Computed properties of MnPd2Pb (Fm-3m)

This crystal was modelled from MnPd2Sn (Fm-3m) by replacing Sn by Pb.

r2SCAN: meta-GGA DFT (our DFT code), gave the structure
HSE06: hybrid DFT (our DFT code), relaxed for itself
PBEsol: plane-wave DFT (our DFT code), relaxed for itself
MACE-MPA-0: machine-learned potential, relaxed for itself

Computing times, on virtual CPUs of a shared AMD EPYC server
Method | k-points | One run
r2SCAN (our DFT code) | 11×11×11 | 42 s on 1 CPU
r2SCAN (VASP) | 11×11×11 | not given
PBEsol (our DFT code) | 11×11×11 | 30 s on 1 CPU
r2SCAN+rVV10 (our DFT code) | 11×11×11 | 26 s on 1 CPU
HSE06 (our DFT code) | 9×9×9 | 42 s on 8 CPUs
MACE-MPA-0 | n/a | under 1 s on 1 CPU
PBEsol+DMFT (w2dynamics) | 16×16×16 | not given
One run is the wall time to compute the 4-atom cell from scratch, at fixed geometry with those k-points, plus any analysis of its bands, orbitals and charges, which differs between methods. DMFT's k-points and times are for primitive cells, which can have fewer atoms, and one run covers its bands and all the iterations of its loop.

The formation energy's elemental references include antiferromagnetic fcc Mn. The Fermi velocity is from interpolated bands, which at times puts it 10 to 20% too low. HSE06 tends to make a metal's bands too wide and its moments too large, so a GGA is often nearer to measurement. The density of states is a broadened average over interpolated bands, and can be 20% or more from the value at the Fermi level itself. Bulk MnPd2Pb was computed with parallel spins. At its relaxed geometry under PBEsol, the lower of two antiparallel starts ends about 30 meV per magnetic atom higher, and no other order was tried.

The crystal is cubic (Fm-3m). Its primitive cell in POSCAR format:
MnPd2Pb
1.0
0 3.2567 3.2567
3.2567 0 3.2567
3.2567 3.2567 0
Mn Pd Pb
1 2 1
Direct
0 0 0
0.25 0.25 0.25
0.75 0.75 0.75
0.5 0.5 0.5

Property | r2SCAN | HSE06 | PBEsol | MACE-MPA-0
Formation energy (eV/atom) | −0.328 | −0.538 | −0.113 | −0.176
Spin moment per atom (μB) | 1.12 | 1.16 | 1.06 | n/a
Volume per atom (Å³) | 17.27 | 17.47 | 16.63 | 17.55
Bulk modulus (GPa) | n/a | 111 | 131 | 107
Density of states at E_F (states/eV per atom) | 0.44 | 0.33 | 0.49 | n/a
Shear modulus (GPa) | n/a | 31 | n/a | 16
Debye temperature from elasticity (K) | n/a | 213 | n/a | 156
Highest phonon at Γ (cm⁻¹) | 154 | 158 | 162 | 144
Mean Fermi velocity (10⁵ m/s) | 7.3 | n/a | 6.2 | n/a

It has no band gap in r2SCAN. It has none in HSE06 either. Dynamical mean-field theory (PBEsol+DMFT in w2dynamics; U = 6 eV and J = 0.76 eV on Mn d; U = 5.1 eV and J = 0.7 eV on Pd d) describes the paramagnet at 600 K. Such results depend on U and J. The paramagnet is a metal whose carriers scatter strongly off the large moments of Mn, so no mass enhancement is given. It has unscreened d moments of up to 4.0 μB.

At 0 K, r2SCAN finds no imaginary vibration at the zone centre.